Relaxed structures: Al5BN6

A uniaxial stress strained Al5BN6 along [0001]. Positive strain is tensile. The atoms and the rest of the lattice relaxed, so that the only stress is the imposed one.

Al5BN6 (R3), -1.2% uniaxial strain along [0001], relaxed in PBEsol (VASP):
{"group": "R3", "cell": {"a": 5.258, "c": 14.346}, "sites": [["Al", "3a", 0, 0, 0.1738], ["Al", "3a", 0, 0, 0.4957], ["Al", "9b", 0.0127, 0.6763, 0.6681], ["B", "3a", 0, 0, 0.8316], ["N", "3a", 0, 0, 0.0455], ["N", "3a", 0, 0, 0.3645], ["N", "3a", 0, 0, 0.7179], ["N", "9b", 0.0435, 0.6768, 0.5356]]}

Al5BN6 (R3), +1.2% uniaxial strain along [0001], relaxed in PBEsol (VASP):
{"group": "R3", "cell": {"a": 5.232, "c": 14.695}, "sites": [["Al", "3a", 0, 0, 0.5048], ["Al", "3a", 0, 0, 0.829], ["Al", "9b", 0.0019, 0.6576, 0.6662], ["B", "3a", 0, 0, 0.1674], ["N", "3a", 0, 0, 0.281], ["N", "3a", 0, 0, 0.6334], ["N", "3a", 0, 0, 0.955], ["N", "9b", 0.0085, 0.7085, 0.1303]]}

Al5BN6 (R3), +2.4% uniaxial strain along [0001], relaxed in PBEsol (VASP):
{"group": "R3", "cell": {"a": 5.22, "c": 14.869}, "sites": [["Al", "3a", 0, 0, 0.5051], ["Al", "3a", 0, 0, 0.8302], ["Al", "9b", 0.0015, 0.6578, 0.6665], ["B", "3a", 0, 0, 0.1668], ["N", "3a", 0, 0, 0.2807], ["N", "3a", 0, 0, 0.6326], ["N", "3a", 0, 0, 0.9552], ["N", "9b", 0.0078, 0.7079, 0.13]]}

Al5BN6 (R3), +2.4% uniaxial strain along [0001], other dimensions held, relaxed in PBEsol (VASP):
{"group": "R3", "cell": {"a": 5.244, "c": 14.869}, "sites": [["Al", "3a", 0, 0, 0.1699], ["Al", "3a", 0, 0, 0.4951], ["Al", "9b", 0.0104, 0.6753, 0.667], ["B", "3a", 0, 0, 0.8331], ["N", "3a", 0, 0, 0.0447], ["N", "3a", 0, 0, 0.3673], ["N", "3a", 0, 0, 0.7191], ["N", "9b", 0.0413, 0.6745, 0.5366]]}
